Orthorhombic Cd2InP from first principles

Cd2InP was built from Zn2InN (Cmcm; itself made from Ca2InN by substitution) by replacing Zn by Cd, then replacing N by P.

Method
PBE: plane-wave DFT (VASP), gave the structure
MACE-MPA-0: machine-learned potential, relaxed for itself

Computing times, on virtual CPUs of a shared server
Method | k-points | One run
PBE (VASP) | 10×9×10 | 2.4 min on 8 CPUs
r2SCAN+rVV10 (VASP) | 10×9×10 | 7.1 min on 16 CPUs
MACE-MPA-0 | n/a | under 1 s on 1 CPU
One run is the wall time to compute the 8-atom cell from scratch, at fixed geometry with those k-points, plus any analysis of its bands, orbitals and charges, which differs between methods.

An atom moved by 1.7 Å as the cell relaxed, so its bonds may not be those that it was built with. The cell's proportions changed by 29% as it relaxed. A machine-learned potential finds that this structure, once disturbed, distorts and gains at least 20 meV per atom. The density of states is a broadened average over interpolated bands, and can be 20% or more from the value at the Fermi level itself. The formation energy's elemental references include orthorhombic P.

Structure
Orthorhombic, Cmcm (No. 63), with a = 4.494 Å, b = 22.534 Å, c = 4.131 Å
P 4c (0, 0.1766, 1/4)
Cd 4c (0, 0.7359, 1/4), 4c (0, 0.5498, 1/4)
In 4c (0, 0.0927, 3/4)

Stability
At 0 K, local-orbital PBE in the program SIESTA finds no imaginary vibration at the zone centre, though MACE-MPA-0 finds almost no stiffness against one strain. In PBE it is unstable against its elements.

Properties
Method | Formation energy (eV/atom) | Volume per atom (Å³) | Density of states at E_F (states/eV per atom) | Highest phonon at Γ (cm⁻¹)
PBE | 0.069 | 26.15 | 0.24 | n/a
MACE-MPA-0 | 0.063 | 25.95 | n/a | 235

It has no band gap in PBE.